Relaxed structures: Na4AuCoO5

One point defect at a time was put into Na4AuCoO5: O vacancy (3-fold site); Na vacancy (4-fold site); Au vacancy. The perfect cell has 44 atoms. Its lattice was held, and the atoms relaxed.

Na4AuCoO5 (Cmcm), spin-polarized, relaxed in r2SCAN:
{"group": "Cmcm", "cell": {"a": 9.422, "b": 5.774, "c": 10.445}, "sites": [["Au", "4a", 0, 0, 0], ["Co", "4c", 0, 0.2724, 0.75], ["Na", "8e", 0.17, 0.5, 0], ["Na", "8g", 0.186, 0.1727, 0.25], ["O", "4c", 0, 0.4255, 0.25], ["O", "16h", 0.1399, 0.1535, 0.6169]]}

Na4AuCoO5 (Cmcm), spin-polarized, relaxed in PBEsol:
{"group": "Cmcm", "cell": {"a": 9.411, "b": 5.806, "c": 10.436}, "sites": [["Au", "4a", 0, 0, 0], ["Co", "4c", 0, 0.2727, 0.75], ["Na", "8e", 0.1688, 0.5, 0], ["Na", "8g", 0.1849, 0.1718, 0.25], ["O", "4c", 0, 0.4267, 0.25], ["O", "16h", 0.139, 0.1537, 0.6167]]}

A neutral O vacancy (3-fold site) in Na4AuCoO5 (Cmcm), 44-atom cell, spin-polarized, relaxed in r2SCAN:
{"group": "Imm2", "cell": {"a": 9.422, "b": 20.891, "c": 5.774}, "sites": [["Au", "4d", 0, 0.1252, 0], ["Au", "4d", 0, 0.3753, 0.0024], ["Co", "2a", 0, 0, 0.7278], ["Co", "2b", 0, 0.5, 0.7766], ["Co", "4d", 0, 0.2506, 0.2758], ["Na", "4c", 0.1834, 0, 0.1661], ["Na", "4c", 0.2061, 0.5, 0.1448], ["Na", "8e", 0.1704, 0.1271, 0.5006], ["Na", "8e", 0.173, 0.3704, 0.5043], ["Na", "8e", 0.1848, 0.2506, 0.8319], ["O", "2a", 0, 0, 0.4259], ["O", "4d", 0, 0.2512, 0.5788], ["O", "8e", 0.1384, 0.1839, 0.1554], ["O", "8e", 0.1404, 0.0668, 0.8435], ["O", "8e", 0.1418, 0.3157, 0.1603], ["O", "8e", 0.1433, 0.4325, 0.8309]]}

A neutral O vacancy (3-fold site) in Na4AuCoO5 (Cmcm), 44-atom cell, spin-polarized, relaxed in PBEsol:
{"group": "Imm2", "cell": {"a": 9.411, "b": 20.873, "c": 5.806}, "sites": [["Au", "4d", 0, 0.1257, 0.0027], ["Au", "4d", 0, 0.3768, 0.9997], ["Co", "2a", 0, 0, 0.7305], ["Co", "2b", 0, 0.5, 0.8057], ["Co", "4d", 0, 0.2525, 0.2738], ["Na", "4c", 0.1832, 0, 0.1656], ["Na", "4c", 0.2011, 0.5, 0.1608], ["Na", "8e", 0.1672, 0.3684, 0.5059], ["Na", "8e", 0.1709, 0.1232, 0.4959], ["Na", "8e", 0.1829, 0.2501, 0.8285], ["O", "2a", 0, 0, 0.4268], ["O", "4d", 0, 0.2644, 0.5742], ["O", "8e", 0.1368, 0.4355, 0.8274], ["O", "8e", 0.1376, 0.1839, 0.1606], ["O", "8e", 0.1399, 0.0678, 0.8458], ["O", "8e", 0.141, 0.3173, 0.1502]]}

A neutral Na vacancy (4-fold site) in Na4AuCoO5 (Cmcm), 44-atom cell, spin-polarized, relaxed in PBEsol:
43
Lattice="0 5.8056 0 -9.4113 0 0 4.7056 -2.9028 10.4363" pbc="T T T"
Na -3.3 0 0
Au -0.074 0 0
Na -7.718 2.903 0
Au -4.654 2.903 0
Na -1.567 2.903 0
O -8.214 4.886 1.219
O -1.366 4.921 1.239
O -3.37 2.025 1.268
O -5.93 2.121 1.304
Na -7.621 1.028 2.454
O 0.001 2.518 2.5
Na -6.393 4.031 2.529
Na -1.75 1.04 2.631
Na -2.997 3.928 2.643
Co -0.029 4.27 2.564
Co -4.696 1.394 2.68
O -4.668 -0.334 2.989
O 1.294 -0.896 3.9
O -1.298 -0.953 3.96
O -6.016 2.121 4.022
O -3.376 2.084 4.06
Na -6.267 0 5.088
Na -3.148 -0.014 5.192
Au 0.005 -0.046 5.171
Na 1.558 2.917 5.244
Au -4.7 2.949 5.265
Na -1.561 2.903 5.349
O -1.31 0.782 6.414
O 1.33 0.819 6.376
O -3.412 3.799 6.536
O -6.004 3.856 6.477
O 0.037 3.237 7.447
Na 1.709 -1.025 7.794
Co 0.009 1.509 7.756
Na 2.956 1.863 7.806
Co -4.735 -1.367 7.872
Na -1.688 -1.129 7.907
O -4.704 0.385 7.937
Na -2.915 1.875 7.983
O -1.225 0.781 9.132
O -3.509 -1.984 9.217
O 3.339 -2.018 9.197
O 1.336 0.877 9.168

A neutral Au vacancy in Na4AuCoO5 (Cmcm), 44-atom cell, spin-polarized, relaxed in r2SCAN:
{"group": "C2/m", "cell": {"a": 21.674, "b": 9.422, "c": 5.774, "beta": 105.45}, "sites": [["Au", "2d", 0, 0.5, 0.5], ["Au", "4i", 0.2499, 0, 0.2511], ["Co", "4i", 0.1182, 0, 0.8611], ["Co", "4i", 0.1262, 0.5, 0.3481], ["Na", "4g", 0, 0.3, 0], ["Na", "4h", 0, 0.1706, 0.5], ["Na", "8j", 0.1252, 0.1835, 0.2992], ["Na", "8j", 0.1276, 0.3195, 0.7933], ["Na", "8j", 0.2491, 0.3346, 0.2476], ["O", "4i", 0.1301, 0, 0.5674], ["O", "4i", 0.1392, 0.5, 0.0628], ["O", "8j", 0.0575, 0.3613, 0.3929], ["O", "8j", 0.0669, 0.1426, 0.8832], ["O", "8j", 0.1905, 0.1362, 0.0389], ["O", "8j", 0.1916, 0.3592, 0.5389]]}

A neutral Au vacancy in Na4AuCoO5 (Cmcm), 44-atom cell, spin-polarized, relaxed in PBEsol:
{"group": "C2/m", "cell": {"a": 21.665, "b": 9.411, "c": 5.806, "beta": 105.54}, "sites": [["Au", "2d", 0, 0.5, 0.5], ["Au", "4i", 0.2493, 0.5, 0.7473], ["Co", "4i", 0.1233, 0, 0.8719], ["Co", "4i", 0.1256, 0.5, 0.3464], ["Na", "4g", 0, 0.2919, 0], ["Na", "4h", 0, 0.1682, 0.5], ["Na", "8j", 0.1258, 0.1811, 0.3023], ["Na", "8j", 0.127, 0.3204, 0.7932], ["Na", "8j", 0.2491, 0.1619, 0.7482], ["O", "4i", 0.1393, 0.5, 0.0643], ["O", "4i", 0.1398, 0, 0.5816], ["O", "8j", 0.0567, 0.3617, 0.3897], ["O", "8j", 0.0684, 0.1372, 0.8775], ["O", "8j", 0.1903, 0.1356, 0.0424], ["O", "8j", 0.191, 0.3602, 0.5387]]}
